Relaxed structures: Ce3In

Biaxial strain was applied to Ce3In in the (110) plane. Positive strain is tensile. The atoms and the rest of the lattice relaxed, so that the only stress is the imposed one.

Ce3In (Pm-3m), spin-polarized, unstable to distortion according to a learned potential, relaxed in PBEsol (VASP):
{"group": "Pm-3m", "cell": {"a": 4.695}, "sites": [["Ce", "3c", 0, 0.5, 0.5], ["In", "1a", 0, 0, 0]]}

Ce3In (Pm-3m), -0.75% biaxial strain in the (110) plane, spin-polarized, relaxed in PBEsol (VASP):
{"group": "Cmmm", "cell": {"a": 6.59, "b": 6.666, "c": 4.66}, "sites": [["Ce", "2b", 0, 0.5, 0], ["Ce", "4f", 0.25, 0.25, 0.5], ["In", "2a", 0, 0, 0]]}

Ce3In (Pm-3m), +0.75% biaxial strain in the (110) plane, spin-polarized, relaxed in PBEsol (VASP):
{"group": "Cmmm", "cell": {"a": 6.616, "b": 6.69, "c": 4.73}, "sites": [["Ce", "2b", 0, 0.5, 0], ["Ce", "4f", 0.25, 0.25, 0.5], ["In", "2a", 0, 0, 0]]}

Ce3In (Pm-3m), +1.5% biaxial strain in the (110) plane, spin-polarized, relaxed in PBEsol (VASP):
{"group": "Cmmm", "cell": {"a": 6.593, "b": 6.74, "c": 4.766}, "sites": [["Ce", "2b", 0, 0.5, 0], ["Ce", "4f", 0.25, 0.25, 0.5], ["In", "2a", 0, 0, 0]]}

Ce3In (Pm-3m), +1.5% biaxial strain in the (110) plane, other dimensions held, spin-polarized, relaxed in PBEsol (VASP):
{"group": "Cmmm", "cell": {"a": 6.64, "b": 6.74, "c": 4.766}, "sites": [["Ce", "2b", 0, 0.5, 0], ["Ce", "4f", 0.25, 0.25, 0.5], ["In", "2a", 0, 0, 0]]}
